Relaxed structures: Ti2Ni2Cu2Al9

Shear strain was applied to Ti2Ni2Cu2Al9 between [0001] and [11-20]. The strain is the decrease of the right angle between them, in hundredths of a radian. Indices refer to the conventional cell of the ordered crystal (P3m1). Only the atoms relaxed in the strained cells.

Ti2Ni2Cu2Al9 (P3m1), relaxed in r2SCAN:
{"group": "P3m1", "cell": {"a": 4.109, "c": 15.813}, "sites": [["Al", "1a", 0, 0, 0.1164], ["Al", "1a", 0, 0, 0.4635], ["Al", "1a", 0, 0, 0.7761], ["Al", "1b", "1/3", "2/3", 0.0262], ["Al", "1b", "1/3", "2/3", 0.3657], ["Al", "1b", "1/3", "2/3", 0.652], ["Al", "1c", "2/3", "1/3", 0.1958], ["Al", "1c", "2/3", "1/3", 0.5534], ["Al", "1c", "2/3", "1/3", 0.8628], ["Cu", "1c", "2/3", "1/3", 0.3974], ["Cu", "1c", "2/3", "1/3", 0.7062], ["Ni", "1a", 0, 0, 0.6198], ["Ni", "1c", "2/3", "1/3", 0.0314], ["Ti", "1a", 0, 0, 0.2855], ["Ti", "1a", 0, 0, 0.9476]]}

Ti2Ni2Cu2Al9 (P3m1), +1.12% shear strain between [0001] and [11-20], relaxed in PBEsol:
15
Lattice="0.0115 2.0499 -3.5505 0.0115 2.0499 3.5505 15.7498 0.0882 0" pbc="T T T"
Al 1.853 2.062 -1.184
Ti 4.515 2.081 -1.183
Al 7.306 2.089 -1.183
Ni 9.772 2.104 -1.183
Al 12.24 2.118 -1.183
Ti 14.948 2.133 -1.184
Al 5.742 0.035 0
Al 0.43 4.098 0
Al 10.3 4.154 0
Ni 0.497 2.048 1.183
Al 3.122 2.072 1.183
Cu 6.243 2.085 1.184
Al 8.717 2.098 1.183
Cu 11.134 2.108 1.184
Al 13.614 2.131 1.183

Ti2Ni2Cu2Al9 (P3m1), +1.12% shear strain between [0001] and [11-20], relaxed in r2SCAN:
15
Lattice="0.0115 2.0543 -3.5581 0.0115 2.0543 3.5581 15.8148 0.0884 0" pbc="T T T"
Al 1.852 2.066 -1.186
Ti 4.527 2.086 -1.186
Al 7.343 2.094 -1.186
Ni 9.814 2.108 -1.186
Al 12.286 2.123 -1.186
Ti 14.998 2.137 -1.186
Al 5.785 0.036 0
Al 0.438 4.106 0
Al 10.335 4.163 0
Ni 0.506 2.052 1.186
Al 3.108 2.075 1.186
Cu 6.296 2.091 1.186
Al 8.763 2.103 1.186
Cu 11.18 2.112 1.186
Al 13.657 2.135 1.186

Ti2Ni2Cu2Al9 (P3m1), +2.25% shear strain between [0001] and [11-20], relaxed in PBEsol:
15
Lattice="0.0231 2.0499 -3.5505 0.0231 2.0499 3.5505 15.7498 0.1772 0" pbc="T T T"
Al 1.865 2.075 -1.184
Ti 4.527 2.113 -1.183
Al 7.318 2.129 -1.183
Ni 9.783 2.158 -1.183
Al 12.252 2.187 -1.183
Ti 14.96 2.216 -1.184
Al 5.743 0.07 0.001
Al 0.453 4.095 0
Al 10.323 4.209 0
Ni 0.508 2.045 1.183
Al 3.134 2.094 1.182
Cu 6.254 2.12 1.184
Al 8.728 2.147 1.183
Cu 11.145 2.166 1.184
Al 13.626 2.213 1.182

Ti2Ni2Cu2Al9 (P3m1), +2.25% shear strain between [0001] and [11-20], relaxed in r2SCAN:
15
Lattice="0.0232 2.0543 -3.5581 0.0232 2.0543 3.5581 15.8148 0.1775 0" pbc="T T T"
Al 1.864 2.078 -1.187
Ti 4.539 2.118 -1.186
Al 7.354 2.135 -1.185
Ni 9.826 2.162 -1.186
Al 12.297 2.192 -1.185
Ti 15.01 2.22 -1.186
Al 5.785 0.072 0.001
Al 0.461 4.103 0
Al 10.358 4.217 0
Ni 0.517 2.05 1.186
Al 3.12 2.096 1.184
Cu 6.308 2.128 1.187
Al 8.775 2.152 1.186
Cu 11.192 2.171 1.186
Al 13.669 2.217 1.185

Ti2Ni2Cu2Al9 (P3m1), +3.38% shear strain between [0001] and [11-20], relaxed in PBEsol:
15
Lattice="0.0346 2.0499 -3.5505 0.0346 2.0499 3.5505 15.7498 0.2661 0" pbc="T T T"
Al 1.877 2.088 -1.185
Ti 4.538 2.145 -1.183
Al 7.329 2.168 -1.182
Ni 9.795 2.212 -1.183
Al 12.263 2.256 -1.181
Ti 14.971 2.3 -1.184
Al 5.743 0.105 0.002
Al 0.476 4.093 0
Al 10.346 4.263 0
Ni 0.518 2.043 1.183
Al 3.146 2.116 1.18
Cu 6.265 2.156 1.185
Al 8.74 2.195 1.183
Cu 11.157 2.225 1.184
Al 13.638 2.295 1.181

Ti2Ni2Cu2Al9 (P3m1), +3.38% shear strain between [0001] and [11-20], relaxed in r2SCAN:
15
Lattice="0.0348 2.0543 -3.5581 0.0348 2.0543 3.5581 15.8148 0.2667 0" pbc="T T T"
Al 1.876 2.091 -1.187
Ti 4.551 2.15 -1.185
Al 7.366 2.175 -1.184
Ni 9.838 2.217 -1.185
Al 12.309 2.26 -1.184
Ti 15.021 2.303 -1.187
Al 5.786 0.108 0.002
Al 0.484 4.101 0
Al 10.381 4.272 0
Ni 0.527 2.047 1.185
Al 3.132 2.117 1.182
Cu 6.319 2.164 1.187
Al 8.787 2.201 1.186
Cu 11.204 2.23 1.186
Al 13.681 2.298 1.184
